Ca3Ag2Zn7 (R-3m)

The starting structure is a calculated one from the Alexandria database (agm003352182).

The geometry is from r2SCAN (our DFT code, 500 eV cutoff) under symmetry constraints. Single-point runs followed with the hybrid HSE06 (our DFT code). Values from PBEsol (our DFT code) and the machine-learned potential SevenNet-0 follow a separate relaxation.

Computing times, on virtual CPUs of a shared AMD EPYC server
Method | k-points | One run
r2SCAN (our DFT code) | 6×6×6 | 95 s on 2 CPUs
r2SCAN (VASP) | 6×6×6 | not given
PBEsol (our DFT code) | 6×6×6 | 98 s on 1 CPU
r2SCAN+D3(BJ) (our DFT code) | 6×6×6 | 54 s on 1 CPU
HSE06 (our DFT code) | 6×6×6 | 2.4 min on 8 CPUs
HISS (our DFT code) | 6×6×6 | 2.1 min on 8 CPUs
SevenNet-0 | n/a | under 1 s on 1 CPU
One run is the wall time to compute the 12-atom cell from scratch, at fixed geometry with those k-points, plus any analysis of its bands, orbitals and charges, which differs between methods.

HSE06 tends to make a metal's bands too wide and its moments too large, so a GGA is often nearer to measurement. The density of states is a broadened average over interpolated bands, and can be 20% or more from the value at the Fermi level itself.

{"space_group": "R-3m (No. 166, hexagonal axes)", "abc_angstrom": [5.462, 5.462, 26.396], "angles": [90, 90, 120], "sites": [["Ca", "3a", 0, 0, 0], ["Ca", "6c", 0, 0, 0.1433], ["Zn", "3b", 0, 0, 0.5], ["Zn", "18h", 0.5015, 0.0031, 0.084], ["Ag", "6c", 0, 0, 0.3343]]}

Property | r2SCAN | HSE06 | PBEsol | SevenNet-0
Formation energy (eV/atom) | −0.257 | n/a | −0.251 | −0.273
Volume per atom (Å³) | 18.94 | n/a | 18.48 | 19.69
Bulk modulus (GPa) | n/a | n/a | 65 | 50
Density of states within 0.4 eV of E_F (states/eV per atom) | 0.44 | 0.39 | 0.47 | n/a
Highest phonon at Γ (cm⁻¹) | n/a | n/a | 215 | 176

It has no band gap in r2SCAN. It has none in HSE06 or HISS either.

At 0 K, PBEsol finds no imaginary vibration at the zone centre.